Relaxed structures: Y2Sc2CSb2

Films of Y2Sc2CSb2 with (100) faces were cut to different thicknesses. Each has the bulk's composition, and bare surfaces. Indices refer to the conventional cell of the ordered crystal (I4/mmm). The in-plane lattice was held at the bulk's, and all atoms relaxed.

Y2Sc2CSb2 (I4/mmm), relaxed in r2SCAN+rVV10+SOC:
{"group": "I4/mmm", "cell": {"a": 4.474, "c": 15.64}, "sites": [["C", "2a", 0, 0, 0], ["Sb", "4e", 0, 0, 0.3621], ["Sc", "4c", 0, 0.5, 0], ["Y", "4e", 0, 0, 0.1612]]}

The (100) surface of Y2Sc2CSb2 (I4/mmm), 4.4 Å film, relaxed in r2SCAN:
14
Lattice="15.6874 0 0 0 4.4903 0 0 0 15.2201" pbc="T T F"
Sc 0 0 6.435
Sc 7.844 0 6.48
Sb 2.135 2.245 6.462
Sb 13.553 2.245 6.462
Y 5.399 2.245 6.642
C 7.844 2.245 6.632
Y 10.288 2.245 6.642
C 0 0 8.588
Y 2.444 0 8.578
Y 13.243 0 8.578
Sc 0 2.245 8.74
Sb 5.709 0 8.758
Sb 9.978 0 8.758
Sc 7.844 2.245 8.785

The (100) surface of Y2Sc2CSb2 (I4/mmm), 4.4 Å film, relaxed in PBEsol:
14
Lattice="15.5055 0 0 0 4.4393 0 0 0 15.2201" pbc="T T F"
Sc 0 0 6.427
Sc 7.753 0 6.512
Sb 2.103 2.22 6.463
Sb 13.402 2.22 6.463
C 7.753 2.22 6.636
Y 5.332 2.22 6.698
Y 10.173 2.22 6.698
Y 2.421 0 8.522
Y 13.085 0 8.522
C 0 0 8.584
Sc 0 2.22 8.708
Sb 5.65 0 8.757
Sb 9.856 0 8.757
Sc 7.753 2.22 8.793

The (100) surface of Y2Sc2CSb2 (I4/mmm), 6.7 Å film, relaxed in r2SCAN:
21
Lattice="15.6874 0 0 0 4.4903 0 0 0 17.4401" pbc="T T F"
Sc 7.844 0 6.295
Sc 0 0 6.516
Sb 2.119 2.245 6.489
Y 5.406 2.245 6.499
C 7.844 2.245 6.491
Y 10.282 2.245 6.499
Sb 13.569 2.245 6.489
C 0 0 8.72
Y 2.518 0 8.72
Sb 5.739 0 8.72
Sb 9.948 0 8.72
Y 13.169 0 8.72
Sc 0 2.245 8.72
Sc 7.844 2.245 8.72
Sc 0 0 10.924
Y 5.406 2.245 10.941
C 7.844 2.245 10.949
Y 10.282 2.245 10.941
Sb 2.119 2.245 10.951
Sb 13.569 2.245 10.951
Sc 7.844 0 11.145

The (100) surface of Y2Sc2CSb2 (I4/mmm), 6.7 Å film, relaxed in PBEsol:
21
Lattice="15.5055 0 0 0 4.4393 0 0 0 17.4401" pbc="T T F"
Sc 7.753 0 6.323
Sc 0 0 6.528
Sb 2.1 2.22 6.51
C 7.753 2.22 6.502
Sb 13.405 2.22 6.51
Y 5.321 2.22 6.569
Y 10.185 2.22 6.569
C 0 0 8.72
Y 2.494 0 8.72
Sb 5.688 0 8.72
Sb 9.818 0 8.72
Y 13.011 0 8.72
Sc 0 2.22 8.72
Sc 7.753 2.22 8.72
Sc 0 0 10.912
Sb 2.1 2.22 10.93
Y 5.321 2.22 10.871
C 7.753 2.22 10.938
Y 10.185 2.22 10.871
Sb 13.405 2.22 10.93
Sc 7.753 0 11.117

The (100) surface of Y2Sc2CSb2 (I4/mmm), 8.9 Å film, relaxed in r2SCAN:
28
Lattice="15.6874 0 0 0 4.4903 0 0 0 19.6602" pbc="T T F"
Sc 0 0 6.401
Sc 7.844 0 6.405
Sb 2.138 2.245 6.399
Sb 13.549 2.245 6.399
Y 5.414 2.245 6.534
C 7.844 2.245 6.548
Y 10.274 2.245 6.534
C 0 0 8.592
Y 2.496 0 8.61
Y 13.192 0 8.61
Sc 0 2.245 8.58
Sb 5.712 0 8.755
Sb 9.976 0 8.755
Sc 7.844 2.245 8.78
Sc 0 0 10.88
Sb 2.132 2.245 10.905
Sb 13.555 2.245 10.905
Sc 7.844 0 11.081
Y 5.348 2.245 11.05
C 7.844 2.245 11.068
Y 10.339 2.245 11.05
C 0 0 13.112
Y 2.43 0 13.126
Y 13.257 0 13.126
Sb 5.705 0 13.261
Sb 9.982 0 13.261
Sc 0 2.245 13.255
Sc 7.844 2.245 13.26

The (100) surface of Y2Sc2CSb2 (I4/mmm), 8.9 Å film, relaxed in PBEsol:
28
Lattice="15.5055 0 0 0 4.4393 0 0 0 19.6602" pbc="T T F"
Sc 0 0 6.389
Sb 2.126 2.22 6.408
Sb 13.38 2.22 6.408
Sc 7.753 0 6.507
C 7.753 2.22 6.604
Y 5.325 2.22 6.665
Y 10.18 2.22 6.665
Sc 0 2.22 8.54
C 0 0 8.565
Y 2.482 0 8.603
Y 13.024 0 8.603
Sb 5.658 0 8.802
Sb 9.847 0 8.802
Sc 7.753 2.22 8.842
Sc 0 0 10.818
Sb 2.095 2.22 10.858
Sb 13.411 2.22 10.858
Sc 7.753 0 11.12
Y 5.271 2.22 11.057
C 7.753 2.22 11.095
Y 10.234 2.22 11.057
Y 2.427 0 12.996
Y 13.078 0 12.996
C 0 0 13.056
Sc 0 2.22 13.154
Sb 5.627 0 13.252
Sb 9.879 0 13.252
Sc 7.753 2.22 13.271

The (100) surface of Y2Sc2CSb2 (I4/mmm), 11.1 Å film, relaxed in r2SCAN:
35
Lattice="15.6874 0 0 0 4.4903 0 0 0 21.8803" pbc="T T F"
Sc 7.844 0 6.294
Sc 0 0 6.485
Sb 2.137 2.245 6.472
Y 5.399 2.245 6.486
C 7.844 2.245 6.452
Y 10.288 2.245 6.486
Sb 13.55 2.245 6.472
C 0 0 8.658
Y 2.53 0 8.665
Sb 5.715 0 8.673
Sb 9.972 0 8.673
Y 13.158 0 8.665
Sc 0 2.245 8.652
Sc 7.844 2.245 8.684
Sc 0 0 10.94
Sc 7.844 0 10.94
Sb 2.158 2.245 10.94
Y 5.356 2.245 10.94
C 7.844 2.245 10.94
Y 10.331 2.245 10.94
Sb 13.53 2.245 10.94
C 0 0 13.222
Y 2.53 0 13.215
Sb 5.715 0 13.207
Sb 9.972 0 13.207
Y 13.158 0 13.215
Sc 0 2.245 13.229
Sc 7.844 2.245 13.196
Sc 0 0 15.395
Sb 2.137 2.245 15.408
Y 5.399 2.245 15.394
C 7.844 2.245 15.428
Y 10.288 2.245 15.394
Sb 13.55 2.245 15.408
Sc 7.844 0 15.586

The (100) surface of Y2Sc2CSb2 (I4/mmm), 11.1 Å film, relaxed in PBEsol:
35
Lattice="15.5055 0 0 0 4.4393 0 0 0 21.8803" pbc="T T F"
Sc 7.753 0 6.362
Sc 0 0 6.52
Sb 2.117 2.22 6.52
C 7.753 2.22 6.49
Sb 13.388 2.22 6.52
Y 5.311 2.22 6.587
Y 10.195 2.22 6.587
C 0 0 8.679
Y 2.511 0 8.706
Sb 5.66 0 8.705
Sb 9.846 0 8.705
Y 12.995 0 8.706
Sc 0 2.22 8.674
Sc 7.753 2.22 8.714
Sc 0 0 10.94
Sc 7.753 0 10.94
Sb 2.123 2.22 10.94
Y 5.282 2.22 10.94
C 7.753 2.22 10.94
Y 10.224 2.22 10.94
Sb 13.382 2.22 10.94
C 0 0 13.201
Y 2.511 0 13.174
Sb 5.66 0 13.176
Sb 9.846 0 13.176
Y 12.995 0 13.174
Sc 0 2.22 13.206
Sc 7.753 2.22 13.166
Y 5.311 2.22 15.294
Y 10.195 2.22 15.294
Sc 0 0 15.36
Sb 2.117 2.22 15.36
C 7.753 2.22 15.391
Sb 13.388 2.22 15.36
Sc 7.753 0 15.518

The (100) surface of Y2Sc2CSb2 (I4/mmm), 11.1 Å film, relaxed in r2SCAN+rVV10+SOC:
35
Lattice="15.6384 0 0 0 4.4744 0 0 0 21.8803" pbc="T T F"
Sc 7.819 0 6.3
Sc 0 0 6.493
Sb 2.131 2.237 6.488
Y 5.37 2.237 6.502
C 7.819 2.237 6.463
Y 10.268 2.237 6.502
Sb 13.507 2.237 6.488
C 0 0 8.665
Y 2.53 0 8.68
Sb 5.699 0 8.682
Sb 9.939 0 8.682
Y 13.109 0 8.68
Sc 0 2.237 8.662
Sc 7.819 2.237 8.689
Sc 0 0 10.94
Sc 7.819 0 10.94
Sb 2.15 2.237 10.94
Y 5.331 2.237 10.94
C 7.819 2.237 10.94
Y 10.308 2.237 10.94
Sb 13.489 2.237 10.94
C 0 0 13.215
Y 2.53 0 13.2
Sb 5.699 0 13.198
Sb 9.939 0 13.198
Y 13.109 0 13.2
Sc 0 2.237 13.218
Sc 7.819 2.237 13.191
Sc 0 0 15.388
Sb 2.131 2.237 15.392
Y 5.37 2.237 15.379
C 7.819 2.237 15.417
Y 10.268 2.237 15.379
Sb 13.507 2.237 15.392
Sc 7.819 0 15.58
